Computed properties of TaNbRh6 (P-6m2)

This crystal was built from TiNbRh6 (P-6m2) by replacing Ti by Ta.

The geometry is from r2SCAN (our DFT code, 500 eV cutoff) under symmetry constraints. Values from the hybrid HSE06 (our DFT code) and PBEsol (our DFT code) follow a separate relaxation.

Computing times, on virtual CPUs of a shared AMD EPYC server
Method | k-points | One run
r2SCAN (our DFT code) | 9×9×9 | 65 s on 1 CPU
PBEsol (our DFT code) | 9×9×9 | 59 s on 1 CPU
TM (VASP) | 9×9×9 | not given
r2SCAN+SOC (our DFT code) | 9×9×9 | 3 min on 2 CPUs
HSE06 (our DFT code) | 7×7×7 | 53 s on 6 CPUs
HISS (our DFT code) | 7×7×7 | 53 s on 6 CPUs
One run is the wall time to compute the 8-atom cell from scratch, at fixed geometry with those k-points, plus any analysis of its bands, orbitals and charges, which differs between methods.

The resistivity is only the part that phonons cause in a perfect, ordered crystal, by the Boltzmann equation with harmonic phonons and no thermal expansion. In tests, half of 74 compounds measured 1.1 to 2 times r2SCAN's value, or 1.2 to 2.1 times PBEsol's, in part from their defects. A quarter measured more, carbides often several times as much, and a few about a third less than was computed. Spin-orbit coupling is left out, and can matter with Ta: in tests with Ta, W, Re, Ir and Pt, leaving it out put the resistivity 4 to 36% low. The mean over directions is the inverse of the mean conductivity, and is near a polycrystal's value. HSE06 tends to make a metal's bands too wide and its moments too large, so a GGA is often nearer to measurement.

Formation energy (eV/atom): r2SCAN gives −0.593, HSE06 gives −0.724, PBEsol gives −0.570
Volume per atom (Å³): r2SCAN gives 14.44, HSE06 gives 14.23, PBEsol gives 14.22
Resistivity from phonons at 300 K (mean over directions), in μΩ cm: r2SCAN gives 11.3, PBEsol gives 10.4
Bulk modulus (GPa): PBEsol gives 287

It has no band gap in r2SCAN, and the states at the Fermi level are mainly Rh d. It has none in HSE06 or HISS either.

At 0 K, r2SCAN finds no imaginary vibration in a supercell of 96 atoms.

The crystal is hexagonal (P-6m2). Its primitive cell in POSCAR format:
TaNbRh6
1.0
5.5001 0 0
-2.7501 4.7633 0
0 0 4.409
Ta Nb Rh
1 1 6
Direct
0 0 0
0.3333 0.6667 0.5
0.5023 0.4977 0
0.9954 0.4977 0
0.5023 0.0046 0
0.8309 0.1691 0.5
0.3382 0.1691 0.5
0.8309 0.6618 0.5